Relaxed structures: Ti2SiPb

Biaxial strain was applied to Ti2SiPb in the (0001) plane. Positive strain is tensile. Indices refer to the conventional cell of the ordered crystal (P-6m2). The atoms and the rest of the lattice relaxed, so that the only stress is the imposed one.

Ti2SiPb (P-6m2), -0.5% biaxial strain in the (0001) plane, relaxed in PBEsol (VASP):
{"group": "P-6m2", "cell": {"a": 3.454, "c": 7.4}, "sites": [["Pb", "1c", "1/3", "2/3", 0], ["Si", "1b", 0, 0, 0.5], ["Ti", "2i", "2/3", "1/3", 0.2969]]}

Ti2SiPb (P-6m2), -1% biaxial strain in the (0001) plane, relaxed in PBEsol (VASP):
{"group": "P-6m2", "cell": {"a": 3.436, "c": 7.436}, "sites": [["Pb", "1c", "1/3", "2/3", 0], ["Si", "1b", 0, 0, 0.5], ["Ti", "2i", "2/3", "1/3", 0.2966]]}

Ti2SiPb (P-6m2), -1.5% biaxial strain in the (0001) plane, relaxed in PBEsol (VASP):
{"group": "P-6m2", "cell": {"a": 3.419, "c": 7.476}, "sites": [["Pb", "1c", "1/3", "2/3", 0], ["Si", "1b", 0, 0, 0.5], ["Ti", "2i", "2/3", "1/3", 0.2962]]}

Ti2SiPb (P-6m2), -1.5% biaxial strain in the (0001) plane, other dimensions held, relaxed in PBEsol (VASP):
{"group": "P-6m2", "cell": {"a": 3.419, "c": 7.365}, "sites": [["Pb", "1c", "1/3", "2/3", 0], ["Si", "1b", 0, 0, 0.5], ["Ti", "2i", "2/3", "1/3", 0.2955]]}
